Relaxed structures: SnGeO4

In SnGeO4, every Ge atom was replaced by Si or Hf. Each began in the structure of SnGeO4, and the atoms and the lattice relaxed within its symmetry.

SnGeO4 (I41/a), relaxed in revTPSS (VASP):
{"group": "I4_1/a", "origin": 2, "cell": {"a": 4.864, "c": 10.654}, "sites": [["Ge", "4a", 0, 0.25, 0.125], ["O", "16f", 0.1853, 0.4835, 0.7908], ["Sn", "4b", 0, 0.25, 0.625]]}

SnGeO4 (I41/a), relaxed in optB88-vdW (CP2K):
{"group": "I4_1/a", "origin": 2, "cell": {"a": 4.863, "c": 11.195}, "sites": [["Ge", "4b", 0, 0.25, 0.625], ["O", "16f", 0.1893, 0.4878, 0.2953], ["Sn", "4a", 0, 0.25, 0.125]]}

SnSiO4 (I41/a), relaxed in revTPSS (VASP):
{"group": "I4_1/a", "origin": 2, "cell": {"a": 4.697, "c": 10.632}, "sites": [["O", "16f", 0.1649, 0.4896, 0.7972], ["Si", "4a", 0, 0.25, 0.125], ["Sn", "4b", 0, 0.25, 0.625]]}

SnSiO4 (I41/a), relaxed in optB88-vdW (CP2K):
{"group": "I4_1/a", "origin": 2, "cell": {"a": 4.694, "c": 11.234}, "sites": [["O", "16f", 0.1709, 0.4938, 0.3012], ["Si", "4b", 0, 0.25, 0.625], ["Sn", "4a", 0, 0.25, 0.125]]}

SnHfO4 (I41/a), unstable to distortion according to a learned potential, relaxed in revTPSS (VASP):
{"group": "I4_1/a", "origin": 2, "cell": {"a": 5.075, "c": 10.517}, "sites": [["Hf", "4a", 0, 0.25, 0.125], ["O", "16f", 0.2118, 0.4815, 0.2804], ["Sn", "4b", 0, 0.25, 0.625]]}

SnHfO4 (I41/a), unstable to distortion according to a learned potential, relaxed in optB88-vdW (CP2K):
{"group": "I4_1/a", "origin": 2, "cell": {"a": 5.107, "c": 10.651}, "sites": [["Hf", "4a", 0, 0.25, 0.125], ["O", "16f", 0.2056, 0.4749, 0.2838], ["Sn", "4b", 0, 0.25, 0.625]]}

SnHfO4 (I41/a), held on the lattice of SnGeO4, relaxed in PBEsol (VASP):
{"group": "I4_1/a", "origin": 2, "cell": {"a": 4.825, "c": 10.715}, "sites": [["Hf", "4a", 0, 0.25, 0.125], ["O", "16f", 0.2178, 0.4845, 0.2791], ["Sn", "4b", 0, 0.25, 0.625]]}

SnHfO4 (I41/a), held on the lattice of SnGeO4, relaxed in revTPSS (VASP):
{"group": "I4_1/a", "origin": 2, "cell": {"a": 4.864, "c": 10.653}, "sites": [["Hf", "4a", 0, 0.25, 0.125], ["O", "16f", 0.2208, 0.4871, 0.2778], ["Sn", "4b", 0, 0.25, 0.625]]}

SnHfO4 (I41/a), held on the lattice of SnGeO4, relaxed in optB88-vdW (CP2K):
{"group": "I4_1/a", "origin": 2, "cell": {"a": 4.863, "c": 11.197}, "sites": [["Hf", "4a", 0, 0.25, 0.125], ["O", "16f", 0.2158, 0.4798, 0.2851], ["Sn", "4b", 0, 0.25, 0.625]]}
